Relaxed structures: Ta2NbRu3

Hydrostatic pressure was applied to Ta2NbRu3. The atoms and the lattice relaxed at each pressure.

Ta2NbRu3 (P4/mmm), at 5 GPa, relaxed in r2SCAN (VASP):
{"group": "P4/mmm", "cell": {"a": 3.047, "c": 10.098}, "sites": [["Nb", "1d", 0.5, 0.5, 0.5], ["Ru", "1a", 0, 0, 0], ["Ru", "2g", 0, 0, 0.3145], ["Ta", "2h", 0.5, 0.5, 0.1658]]}

Ta2NbRu3 (P4/mmm), at 5 GPa, relaxed in PBEsol (VASP):
{"group": "P4/mmm", "cell": {"a": 3.02, "c": 10.057}, "sites": [["Nb", "1d", 0.5, 0.5, 0.5], ["Ru", "1a", 0, 0, 0], ["Ru", "2g", 0, 0, 0.3187], ["Ta", "2h", 0.5, 0.5, 0.1662]]}

Ta2NbRu3 (P4/mmm), at 10 GPa, relaxed in r2SCAN (VASP):
{"group": "P4/mmm", "cell": {"a": 3.028, "c": 10.039}, "sites": [["Nb", "1d", 0.5, 0.5, 0.5], ["Ru", "1a", 0, 0, 0], ["Ru", "2g", 0, 0, 0.3162], ["Ta", "2h", 0.5, 0.5, 0.166]]}

Ta2NbRu3 (P4/mmm), at 10 GPa, relaxed in PBEsol (VASP):
{"group": "P4/mmm", "cell": {"a": 3.002, "c": 10.0}, "sites": [["Nb", "1d", 0.5, 0.5, 0.5], ["Ru", "1a", 0, 0, 0], ["Ru", "2g", 0, 0, 0.3203], ["Ta", "2h", 0.5, 0.5, 0.1663]]}

Ta2NbRu3 (P4/mmm), at 20 GPa, relaxed in r2SCAN (VASP):
{"group": "P4/mmm", "cell": {"a": 2.994, "c": 9.935}, "sites": [["Nb", "1d", 0.5, 0.5, 0.5], ["Ru", "1a", 0, 0, 0], ["Ru", "2g", 0, 0, 0.3192], ["Ta", "2h", 0.5, 0.5, 0.1663]]}

Ta2NbRu3 (P4/mmm), at 20 GPa, relaxed in PBEsol (VASP):
{"group": "P4/mmm", "cell": {"a": 2.97, "c": 9.897}, "sites": [["Nb", "1d", 0.5, 0.5, 0.5], ["Ru", "1a", 0, 0, 0], ["Ru", "2g", 0, 0, 0.3229], ["Ta", "2h", 0.5, 0.5, 0.1665]]}
